Relaxed structures: GaSe

In GaSe, one Se atom in 16 was replaced by Al, Te or Bi. All runs used one cell of 32 atoms, in which the atoms and the lattice relaxed.

Al substituting for Se in GaSe (P63/mmc), 1 in 16, relaxed in r2SCAN+D3(BJ):
{"group": "P3m1", "cell": {"a": 7.566, "c": 15.854}, "sites": [["Al", "1a", 0, 0, 0.6098], ["Ga", "1a", 0, 0, 0.1738], ["Ga", "1a", 0, 0, 0.3265], ["Ga", "1c", "2/3", "1/3", 0.6711], ["Ga", "1c", "2/3", "1/3", 0.8247], ["Ga", "3d", 0.0001, 0.5, 0.3297], ["Ga", "3d", 0.0013, 0.5006, 0.1761], ["Ga", "3d", 0.1688, 0.3377, 0.8233], ["Ga", "3d", 0.1719, 0.3438, 0.6692], ["Se", "1a", 0, 0, 0.8931], ["Se", "1c", "2/3", "1/3", 0.1053], ["Se", "1c", "2/3", "1/3", 0.4008], ["Se", "3d", 0.1649, 0.3298, 0.4015], ["Se", "3d", 0.1672, 0.3344, 0.1034], ["Se", "3d", 0.5004, 0.0009, 0.5977], ["Se", "3d", 0.5006, 0.0012, 0.8973]]}

Al substituting for Se in GaSe (P63/mmc), 1 in 16, relaxed in rVV10:
{"group": "P3m1", "cell": {"a": 7.742, "c": 15.845}, "sites": [["Al", "1a", 0, 0, 0.594], ["Ga", "1a", 0, 0, 0.1713], ["Ga", "1a", 0, 0, 0.327], ["Ga", "1c", "2/3", "1/3", 0.6708], ["Ga", "1c", "2/3", "1/3", 0.8273], ["Ga", "3d", 0.0012, 0.5006, 0.1746], ["Ga", "3d", 0.1664, 0.3327, 0.6673], ["Ga", "3d", 0.1667, 0.3335, 0.8253], ["Ga", "3d", 0.5002, 0.0004, 0.3315], ["Se", "1a", 0, 0, 0.8999], ["Se", "1c", "2/3", "1/3", 0.1021], ["Se", "1c", "2/3", "1/3", 0.4043], ["Se", "3d", 0.1642, 0.3283, 0.4049], ["Se", "3d", 0.1674, 0.3349, 0.1], ["Se", "3d", 0.5001, 0.0002, 0.5969], ["Se", "3d", 0.5002, 0.0004, 0.9005]]}

Te substituting for Se in GaSe (P63/mmc), 1 in 16, relaxed in r2SCAN+D3(BJ):
{"group": "P3m1", "cell": {"a": 7.547, "c": 16.22}, "sites": [["Ga", "1a", 0, 0, 0.1734], ["Ga", "1a", 0, 0, 0.3233], ["Ga", "1c", "2/3", "1/3", 0.6774], ["Ga", "1c", "2/3", "1/3", 0.8274], ["Ga", "3d", 0.1674, 0.3347, 0.8276], ["Ga", "3d", 0.1697, 0.3394, 0.678], ["Ga", "3d", 0.5003, 0.0006, 0.1732], ["Ga", "3d", 0.5004, 0.0009, 0.3231], ["Se", "1a", 0, 0, 0.8972], ["Se", "1c", "2/3", "1/3", 0.1023], ["Se", "1c", "2/3", "1/3", 0.3946], ["Se", "3d", 0.0005, 0.5003, 0.6068], ["Se", "3d", 0.1666, 0.3333, 0.1028], ["Se", "3d", 0.1671, 0.3342, 0.3936], ["Se", "3d", 0.5002, 0.0005, 0.8986], ["Te", "1a", 0, 0, 0.5932]]}

Te substituting for Se in GaSe (P63/mmc), 1 in 16, relaxed in rVV10:
{"group": "P3m1", "cell": {"a": 7.727, "c": 16.193}, "sites": [["Ga", "1a", 0, 0, 0.1718], ["Ga", "1a", 0, 0, 0.3249], ["Ga", "1c", "2/3", "1/3", 0.6756], ["Ga", "1c", "2/3", "1/3", 0.8289], ["Ga", "3d", 0.1675, 0.335, 0.8291], ["Ga", "3d", 0.1698, 0.3396, 0.6763], ["Ga", "3d", 0.5003, 0.0006, 0.1717], ["Ga", "3d", 0.5005, 0.001, 0.3248], ["Se", "1a", 0, 0, 0.9003], ["Se", "1c", "2/3", "1/3", 0.099], ["Se", "1c", "2/3", "1/3", 0.3982], ["Se", "3d", 0.0007, 0.5003, 0.6033], ["Se", "3d", 0.1667, 0.3334, 0.0996], ["Se", "3d", 0.1671, 0.3343, 0.397], ["Se", "3d", 0.5003, 0.0006, 0.9019], ["Te", "1a", 0, 0, 0.5904]]}

Bi substituting for Se in GaSe (P63/mmc), 1 in 16, spin-polarized, relaxed in r2SCAN+D3(BJ):
{"group": "P3m1", "cell": {"a": 7.542, "c": 16.236}, "sites": [["Bi", "1a", 0, 0, 0.578], ["Ga", "1a", 0, 0, 0.1718], ["Ga", "1a", 0, 0, 0.3215], ["Ga", "1c", "2/3", "1/3", 0.6791], ["Ga", "1c", "2/3", "1/3", 0.8292], ["Ga", "3d", 0.1632, 0.3264, 0.6802], ["Ga", "3d", 0.1669, 0.3339, 0.8299], ["Ga", "3d", 0.5004, 0.0008, 0.1718], ["Ga", "3d", 0.5008, 0.0016, 0.3216], ["Se", "1a", 0, 0, 0.9008], ["Se", "1c", "2/3", "1/3", 0.1009], ["Se", "1c", "2/3", "1/3", 0.3936], ["Se", "3d", 0.002, 0.501, 0.6107], ["Se", "3d", 0.1668, 0.3335, 0.1017], ["Se", "3d", 0.1671, 0.3343, 0.3918], ["Se", "3d", 0.5005, 0.001, 0.9007]]}

Bi substituting for Se in GaSe (P63/mmc), 1 in 16, spin-polarized, relaxed in rVV10:
{"group": "P3m1", "cell": {"a": 7.737, "c": 16.182}, "sites": [["Bi", "1a", 0, 0, 0.5747], ["Ga", "1a", 0, 0, 0.1698], ["Ga", "1a", 0, 0, 0.3229], ["Ga", "1c", "2/3", "1/3", 0.6768], ["Ga", "1c", "2/3", "1/3", 0.8307], ["Ga", "3d", 0.1628, 0.3256, 0.6778], ["Ga", "3d", 0.1671, 0.3342, 0.8312], ["Ga", "3d", 0.5005, 0.0009, 0.1704], ["Ga", "3d", 0.5009, 0.0019, 0.3239], ["Se", "1a", 0, 0, 0.9037], ["Se", "1c", "2/3", "1/3", 0.0978], ["Se", "1c", "2/3", "1/3", 0.3977], ["Se", "3d", 0.0022, 0.5011, 0.6075], ["Se", "3d", 0.1669, 0.3338, 0.0986], ["Se", "3d", 0.167, 0.3339, 0.3954], ["Se", "3d", 0.5006, 0.0011, 0.9039]]}
